Computed properties of Pb2HfGeSi2N8 (Cm)

Pb2HfGeSi2N8 was modelled from SnGeSiN4 (Cm; itself made from Ge3N4 by substitution) by replacing 50% of the Ge by Hf in an ordered pattern, then replacing Sn by Pb.

Method
VASP relaxed the cell in PBEsol, with PBE PAW potentials (N, Si, Ge_d, Hf_pv, Pb_d), a 520 eV cutoff, Gaussian smearing of 0.02 eV. That geometry also served for GLLB-SC (GPAW). A copy was also relaxed with the machine-learned potential MACE-MPA-0.

Computing times, on virtual CPUs of a shared server
Method | k-points | One run
PBEsol (VASP) | 5×5×5 | not given
GLLB-SC (GPAW) | 5×5×5 | 5.1 min on 2 CPUs
MACE-MPA-0 | n/a | under 1 s on 1 CPU
One run is the wall time to compute the 14-atom cell from scratch, at fixed geometry with those k-points, plus any analysis of its bands, orbitals and charges, which differs between methods.

Spin-orbit coupling is left out of the properties listed below, though the crystal holds Pb.

Structure
Monoclinic, Cm (No. 8), with a = 10.454 Å, b = 6.269 Å, c = 6.180 Å, β = 125.2°
N 4b (0.3540, 0.235, 0.870), 4b (0.3867, 0.269, 0.396), 2a (0.6654, 0, 0.423), 2a (0.6259, 0, 0.878), 2a (0.1000, 0, 0.840), 2a (0.1192, 0, 0.392)
Si 2a (0.8903, 0, 0.586), 2a (0.2433, 0, 0.742)
Hf 2a (0.8701, 0, 0.082)
Ge 2a (0.5087, 0, 0.515)
Pb 4b (0.1228, 0.250, 0.130)

Stability
At 0 K, MACE-MPA-0 finds it unstable, with imaginary vibration at the zone centre (down to 147i cm⁻¹).

Properties
Property | Method and value
Band gap (eV) | PBEsol gives 0.07, GLLB-SC gives 0.55
Formation energy (eV/atom) | PBEsol gives −0.118, MACE-MPA-0 gives −0.078
Volume per atom (Å³) | PBEsol gives 11.82, MACE-MPA-0 gives 11.82

The PBEsol gap is so narrow that the bands may be crossed or inverted. The hybrid HSE06@PBE in the program GPAW has no result, as it needs a gap in the underlying bands, and they have none.